Relaxed structures: BiSbI6

Sheets with different numbers of (0001) layers were taken from layered BiSbI6, stacked as in the bulk. Each sheet stands free in vacuum, and its atoms and in-plane lattice relaxed.

A sheet of BiSbI6 (R3), 1 layer, relaxed in PBE+D3(BJ) (VASP):
8
Lattice="7.4741 0 0 -3.737 6.4727 0 0 0 16.5836" pbc="T T F"
I -1.224 2.201 6.485
I 2.443 4.312 6.485
I -1.219 6.432 6.485
Bi 3.737 2.158 8.29
Sb 0 4.315 8.291
I 1.224 2.201 10.096
I -2.443 4.312 10.096
I 1.219 6.432 10.096

A sheet of BiSbI6 (R3), 2 layers, relaxed in PBE+D3(BJ) (VASP):
16
Lattice="7.4646 0 0 -3.7323 6.4645 0 0 0 23.4355" pbc="T T F"
I -1.215 2.196 6.472
I 2.438 4.315 6.472
I -1.223 6.419 6.472
Bi 3.732 2.155 8.28
Sb 0 4.31 8.271
I 1.219 2.18 10.073
I -2.454 4.319 10.073
I 1.235 6.43 10.073
I 2.446 0.027 13.363
I 6.218 2.105 13.363
I 2.532 4.332 13.363
Bi 0 4.31 15.149
Sb 0 0 15.158
I 1.217 2.122 16.961
I -2.503 4.349 16.961
I 1.286 6.458 16.961

A sheet of BiSbI6 (R3), 3 layers, relaxed in PBE+D3(BJ) (VASP):
24
Lattice="7.4617 0 0 -3.7309 6.462 0 0 0 30.2874" pbc="T T F"
I -1.214 2.194 6.47
I 2.438 4.314 6.47
I -1.224 6.416 6.47
Bi 3.731 2.154 8.278
Sb 0 4.308 8.269
I 1.218 2.179 10.071
I -2.453 4.317 10.071
I 1.234 6.427 10.071
I 2.443 0.033 13.352
I 6.211 2.099 13.352
I 2.538 4.33 13.352
Sb 0 0 15.139
Bi 0 4.308 15.139
I 5.003 0.005 16.936
I 1.234 2.127 16.936
I 4.956 4.33 16.936
I 2.531 0.022 20.216
I 6.177 2.181 20.216
I 2.485 4.259 20.216
Bi 0 0 22.004
Sb 3.731 2.154 22.01
I 4.958 0.038 23.814
I 1.285 2.149 23.814
I 4.95 4.275 23.814
